MgSc2HfO6 (R-3)

MgSc2HfO6 was built from MgLa2HfO6 (R-3) by replacing La by Sc.

The geometry is from r2SCAN (our DFT code, 500 eV cutoff) under symmetry constraints. Single-point runs followed with the hybrid HSE06 (our DFT code). Values from PBEsol (our DFT code) follow a separate relaxation.

Computing times, on virtual CPUs of a shared AMD EPYC server
Method | k-points | One run
r2SCAN (our DFT code) | 5×5×5 | 31 s on 1 CPU
PBEsol (our DFT code) | 5×5×5 | 14 s on 1 CPU
r2SCAN-L (VASP) | 5×5×5 | not given
r2SCAN+D3(BJ)-ATM (our DFT code) | 5×5×5 | 14 s on 1 CPU
HSE06 (our DFT code) | 3×3×3 | 28 s on 1 CPU
HISS (our DFT code) | 3×3×3 | 32 s on 1 CPU
HSE06+BSE (VASP) | 5×5×5 | not given
One run is the wall time to compute the 10-atom cell from scratch, at fixed geometry with those k-points, plus any analysis of its bands, orbitals and charges, which differs between methods. The time of a method with +BSE in its name includes its semilocal bands and screening, but not the run whose gap it borrows.

For the thermal conductivity, force constants were fitted to randomly displaced supercells, with k-meshes of their own, for the phonons' Boltzmann equation with three-phonon, four-phonon and isotope scattering. The crystal is perfect, ordered and at its 0 K volume, and conduction and scattering by electrons are left out. With r2SCAN or PBEsol, half of about 90 measured crystals came within a fifth and nine in ten within a factor of 2, not counting the softest and most anharmonic, for which no value is given. Heat that tunnels between modes is added, by Wigner's formula. A learned potential lacks long-range dipole forces, and is typically 10 to 25% from DFT.

The crystal is trigonal (R-3). Its primitive cell in fractional coordinates:
a, b, c = 5.714, 5.714, 5.714 Å; α, β, γ = 56.35°, 56.35°, 56.35°
O 0.2179 0.6152 0.8849
O 0.7821 0.3848 0.1151
O 0.8849 0.2179 0.6152
O 0.1151 0.7821 0.3848
O 0.6152 0.8849 0.2179
O 0.3848 0.1151 0.7821
Mg 0 0 0
Sc 0.2003 0.2003 0.2003
Sc 0.7997 0.7997 0.7997
Hf 0.5 0.5 0.5

Band gap (eV): r2SCAN gives 5.21, HSE06 gives 6.44, PBEsol gives 4.70
Formation energy (eV/atom): r2SCAN gives −3.557, PBEsol gives −3.341
Volume per atom (Å³): r2SCAN gives 12.08, PBEsol gives 12.02
Mean lattice thermal conductivity at 300 K (W/(m K)): r2SCAN gives 9.29, PBEsol gives 8.68

In r2SCAN the gap is indirect; the valence edge is mainly O p; the conduction edge is mainly Sc d. Excitons were added by the Bethe-Salpeter equation (HSE06+BSE, in VASP), on PBEsol bands moved rigidly to the gap of HSE06. In tests, such excitons' binding energies lay up to 35% above those of published calculations. The ions are held still. In a polar crystal their screening weakens the real binding, at times severalfold if it is well under 1 eV. The equation's k-mesh and limited bands can put its refractive index 5% off, or 10% near the absorption edge. HSE06's gap is often 1 to 3 eV too narrow in a wide-gap crystal, and about 1 eV in a thin film, which puts the excitons too low by as much, and an index up to 15% too high. In HSE06+BSE, the lowest direct exciton's binding energy is 0.91 eV, the lowest bright exciton's energy is 5.60 eV and the mean refractive index at 589 nm is 2.07. The binding energy counts from the smallest direct gap, and that exciton is bright.

At 0 K, r2SCAN finds no imaginary vibration at the zone centre.